Relaxed structures: SnSi6C7

The amount of Ga in SnSi6C7 was varied, by putting it in place of one Si atom (site 4 of 6) in cells of 42 and 14 atoms. In each cell the atoms and the lattice relaxed.

SnSi6C7 (R3m), relaxed in PBEsol (VASP):
{"group": "R3m", "cell": {"a": 3.148, "c": 54.312}, "sites": [["C", "3a", 0, 0, 0.0304], ["C", "3a", 0, 0, 0.2261], ["C", "3a", 0, 0, 0.3185], ["C", "3a", 0, 0, 0.4672], ["C", "3a", 0, 0, 0.6058], ["C", "3a", 0, 0, 0.7546], ["C", "3a", 0, 0, 0.8466], ["Si", "3a", 0, 0, 0.1913], ["Si", "3a", 0, 0, 0.2837], ["Si", "3a", 0, 0, 0.4323], ["Si", "3a", 0, 0, 0.5709], ["Si", "3a", 0, 0, 0.8118], ["Si", "3a", 0, 0, 0.9965], ["Sn", "3a", 0, 0, 0.7143]]}

Ga substituting for Si (site 4 of 6) in SnSi6C7 (R3m), 5.56% Ga, spin-polarized, relaxed in PBEsol (VASP):
42
Lattice="0.0003 -5.4588 0.0004 -4.7279 2.7297 -0.0008 1.5736 -0.9085 -18.2017" pbc="T T T"
Si 0.002 -3.635 -17.997
Si -1.583 -0.906 -17.997
Si -3.155 1.817 -17.997
C -3.155 0.002 -17.501
C -1.579 -2.728 -17.392
C -0.003 0.002 -17.392
Si -1.578 -2.728 -15.464
Ga -3.154 0.001 -15.476
Si -0.002 0.001 -15.464
C -1.488 -4.496 -14.832
C -3.153 -1.922 -14.833
C -0.091 -1.767 -14.833
Si -1.562 -4.539 -12.962
Si -3.153 -1.836 -12.962
Si -0.016 -1.81 -12.962
C -1.577 -2.728 -12.309
C -3.154 0.001 -12.347
C -0.002 0.001 -12.309
Si -3.153 0.001 -10.456
Si -1.577 -2.729 -10.438
Si -0.001 0 -10.438
C 0.002 -3.638 -9.816
C -1.579 -0.908 -9.816
C -3.153 1.818 -9.817
Si 0.001 -3.638 -7.937
Si -1.579 -0.908 -7.938
Si -3.153 1.819 -7.938
C -1.576 -4.548 -7.311
C -3.153 -1.819 -7.311
C -0.002 -1.818 -7.313
Si -3.153 -1.819 -5.424
Si -0.001 -1.819 -5.427
Si -1.577 0.911 -5.424
C -0.001 -3.637 -4.816
C -1.575 -0.91 -4.817
C -3.155 1.819 -4.817
Sn 0 -3.632 -2.634
Sn -1.57 -0.913 -2.634
Sn -3.158 1.816 -2.634
C 0 -5.446 -1.672
C -1.587 -2.736 -1.672
C -3.141 -0.006 -1.673

Ga substituting for Si (site 4 of 6) in SnSi6C7 (R3m), 16.7% Ga, relaxed in PBEsol (VASP):
14
Lattice="-3.1557 0 0 1.5778 -2.7329 0 1.5778 0.911 18.457" pbc="T T T"
Si 0 0 0.12
C 0 -1.822 0.674
Ga 0 -1.822 2.693
C -1.578 -0.911 3.548
Si -1.578 -0.911 5.404
C 0 -1.822 6.044
Si 0 -1.822 7.926
C 0 0 8.549
Si 0 0 10.431
C 1.578 -0.911 11.052
Si 1.578 -0.911 12.942
C 0 0 13.546
Sn 0 0 15.733
C 0 -1.822 16.693
